Computed properties of KAlSeTe (Fmmm)

The starting structure is that of NaAlTe2 (I4/mcm), with half of the Te replaced by Se and Na replaced by K in one ordered arrangement.

How was it computed?
Structure relaxed by PBE in the program VASP. Also run on that structure: the hybrid HSE06@PBE (GPAW) and revTPSS (VASP). Relaxed separately: the machine-learned potential PET-MAD-S 1.6.

Computing times, on virtual CPUs of a shared server
Method | k-points | One run
PBE (VASP) | 7×7×7 | not given
revTPSS (VASP) | 7×7×7 | not given
HSE06@PBE (GPAW) | 4×4×4 | 7.1 min on 4 CPUs
PET-MAD-S 1.6 | n/a | under 1 s on 1 CPU
One run is the wall time to compute the 8-atom cell from scratch, at fixed geometry with those k-points, plus any analysis of its bands, orbitals and charges, which differs between methods.

Spin-orbit coupling is left out of the properties listed below, though the crystal holds Te.

What does the calculation predict?
Property | Method and value
Band gap (eV) | PBE gives 2.18, HSE06@PBE gives 2.94, revTPSS gives 2.40
Formation energy (eV/atom) | PBE gives −0.944, PET-MAD-S 1.6 gives −1.146
Volume per atom (Å³) | PBE gives 30.69, PET-MAD-S 1.6 gives 29.62
Bulk modulus (GPa) | PET-MAD-S 1.6 gives 23

In PBE the gap is indirect; the valence edge is mainly Te p and Se p.

What is known of its stability?
At 0 K, PET-MAD-S 1.6 finds no imaginary vibration in a supercell of 64 atoms.

Where are the atoms?
The crystal is orthorhombic (Fmmm). Its primitive cell in extended XYZ format, in Å:
8
Lattice="0 -6.0461 5.9791 3.3963 -6.0461 0 3.3963 0 5.9791" pbc="T T T"
Al 4.981 -6.046 5.979
Al 1.812 -6.046 5.979
K 1.698 -3.023 2.99
K 5.094 -9.069 8.969
Se 3.396 -4.195 5.979
Se 3.396 -7.897 5.979
Te 3.396 -6.046 1.97
Te 3.396 -6.046 9.988

Al has 2 Se at 2.44 and 2 Te at 2.68 Å.